Relaxed structures: K6NbSbSe8

In K6NbSbSe8, every Sb atom was replaced by P, V, As or Ta. Each began in the structure of K6NbSbSe8, and the atoms and the lattice relaxed within its symmetry.

K6NbSbSe8 (R3), relaxed in PBE (CP2K):
{"group": "R3", "cell": {"a": 11.82, "c": 13.506}, "sites": [["K", "9b", 0.0084, 0.545, 0.4922], ["K", "9b", 0.0098, 0.465, 0.9925], ["Nb", "3a", 0, 0, 0.0026], ["Sb", "3a", 0, 0, 0.5036], ["Se", "3a", 0, 0, 0.3159], ["Se", "3a", 0, 0, 0.8236], ["Se", "9b", 0.0871, 0.2243, 0.0607], ["Se", "9b", 0.0962, 0.8611, 0.5651]]}

K6NbPSe8 (R3), relaxed in PBEsol (VASP):
{"group": "R3", "cell": {"a": 11.52, "c": 12.83}, "sites": [["K", "9b", 0.0106, 0.4603, 0.9914], ["K", "9b", 0.0109, 0.5546, 0.4916], ["Nb", "3a", 0, 0, 0.0039], ["P", "3a", 0, 0, 0.503], ["Se", "3a", 0, 0, 0.3303], ["Se", "3a", 0, 0, 0.8183], ["Se", "9b", 0.0814, 0.8711, 0.5604], ["Se", "9b", 0.083, 0.2261, 0.0637]]}

K6NbPSe8 (R3), relaxed in PBE (CP2K):
{"group": "R3", "cell": {"a": 11.759, "c": 13.297}, "sites": [["K", "9b", 0.011, 0.4612, 0.9911], ["K", "9b", 0.0111, 0.5541, 0.4915], ["Nb", "3a", 0, 0, 0.0044], ["P", "3a", 0, 0, 0.5027], ["Se", "3a", 0, 0, 0.3341], ["Se", "3a", 0, 0, 0.823], ["Se", "9b", 0.0826, 0.8736, 0.5589], ["Se", "9b", 0.0835, 0.2247, 0.0628]]}

K6NbVSe8 (R3), relaxed in PBEsol (VASP):
{"group": "R3", "cell": {"a": 11.591, "c": 12.736}, "sites": [["K", "9b", 0.0094, 0.4566, 0.9911], ["K", "9b", 0.0118, 0.5564, 0.4912], ["Nb", "3a", 0, 0, 0.0063], ["Se", "3a", 0, 0, 0.3254], ["Se", "3a", 0, 0, 0.8194], ["Se", "9b", 0.0774, 0.8637, 0.5604], ["Se", "9b", 0.0817, 0.2257, 0.0649], ["V", "3a", 0, 0, 0.5027]]}

K6NbVSe8 (R3), relaxed in PBE (CP2K):
{"group": "R3", "cell": {"a": 11.837, "c": 13.189}, "sites": [["K", "9b", 0.0103, 0.4567, 0.9904], ["K", "9b", 0.0124, 0.5569, 0.4906], ["Nb", "3a", 0, 0, 0.0061], ["Se", "3a", 0, 0, 0.33], ["Se", "3a", 0, 0, 0.8233], ["Se", "9b", 0.0777, 0.8652, 0.5597], ["Se", "9b", 0.0818, 0.2239, 0.0639], ["V", "3a", 0, 0, 0.5036]]}

K6NbAsSe8 (R3), relaxed in PBEsol (VASP):
{"group": "R3", "cell": {"a": 11.535, "c": 12.887}, "sites": [["As", "3a", 0, 0, 0.5034], ["K", "9b", 0.0097, 0.5507, 0.492], ["K", "9b", 0.0103, 0.4624, 0.9918], ["Nb", "3a", 0, 0, 0.0032], ["Se", "3a", 0, 0, 0.322], ["Se", "3a", 0, 0, 0.8183], ["Se", "9b", 0.0845, 0.2261, 0.063], ["Se", "9b", 0.0878, 0.8661, 0.5632]]}

K6NbAsSe8 (R3), relaxed in PBE (CP2K):
{"group": "R3", "cell": {"a": 11.788, "c": 13.352}, "sites": [["As", "3a", 0, 0, 0.5032], ["K", "9b", 0.0102, 0.5506, 0.4916], ["K", "9b", 0.0107, 0.4628, 0.9915], ["Nb", "3a", 0, 0, 0.0038], ["Se", "3a", 0, 0, 0.3258], ["Se", "3a", 0, 0, 0.823], ["Se", "9b", 0.0847, 0.2244, 0.0622], ["Se", "9b", 0.0884, 0.8681, 0.5618]]}

K6TaNbSe8 (R3), relaxed in PBEsol (VASP):
{"group": "R3", "cell": {"a": 11.661, "c": 12.849}, "sites": [["K", "9b", 0.011, 0.5536, 0.4907], ["K", "9b", 0.0114, 0.4575, 0.9906], ["Nb", "3a", 0, 0, 0.0052], ["Se", "3a", 0, 0, 0.3202], ["Se", "3a", 0, 0, 0.8198], ["Se", "9b", 0.0822, 0.8578, 0.5639], ["Se", "9b", 0.0822, 0.2245, 0.0635], ["Ta", "3a", 0, 0, 0.5057]]}

K6TaNbSe8 (R3), relaxed in PBE (CP2K):
{"group": "R3", "cell": {"a": 11.901, "c": 13.308}, "sites": [["K", "9b", 0.0118, 0.5546, 0.4902], ["K", "9b", 0.0121, 0.4575, 0.9901], ["Nb", "3a", 0, 0, 0.0054], ["Se", "3a", 0, 0, 0.3248], ["Se", "3a", 0, 0, 0.8241], ["Se", "9b", 0.0819, 0.8601, 0.5628], ["Se", "9b", 0.0823, 0.223, 0.0627], ["Ta", "3a", 0, 0, 0.5055]]}

K6NbPSe8 (R3), held on the lattice of K6NbSbSe8, relaxed in r2SCAN (VASP):
{"group": "R3", "cell": {"a": 11.681, "c": 13.235}, "sites": [["K", "9b", 0.0105, 0.4589, 0.9909], ["K", "9b", 0.011, 0.5562, 0.4918], ["Nb", "3a", 0, 0, 0.0045], ["P", "3a", 0, 0, 0.5025], ["Se", "3a", 0, 0, 0.3354], ["Se", "3a", 0, 0, 0.8238], ["Se", "9b", 0.0798, 0.8729, 0.558], ["Se", "9b", 0.0816, 0.2236, 0.0629]]}

K6NbPSe8 (R3), held on the lattice of K6NbSbSe8, relaxed in PBEsol (VASP):
{"group": "R3", "cell": {"a": 11.549, "c": 13.039}, "sites": [["K", "9b", 0.0101, 0.4602, 0.9915], ["K", "9b", 0.0104, 0.5542, 0.4921], ["Nb", "3a", 0, 0, 0.0038], ["P", "3a", 0, 0, 0.5024], ["Se", "3a", 0, 0, 0.3323], ["Se", "3a", 0, 0, 0.8207], ["Se", "9b", 0.0815, 0.8718, 0.5591], ["Se", "9b", 0.083, 0.2255, 0.0632]]}

K6NbPSe8 (R3), held on the lattice of K6NbSbSe8, relaxed in PBE (CP2K):
{"group": "R3", "cell": {"a": 11.82, "c": 13.505}, "sites": [["K", "9b", 0.0107, 0.4605, 0.9911], ["K", "9b", 0.0108, 0.5545, 0.4917], ["Nb", "3a", 0, 0, 0.0042], ["P", "3a", 0, 0, 0.5024], ["Se", "3a", 0, 0, 0.3361], ["Se", "3a", 0, 0, 0.8253], ["Se", "9b", 0.0822, 0.8743, 0.5579], ["Se", "9b", 0.0828, 0.2235, 0.0622]]}
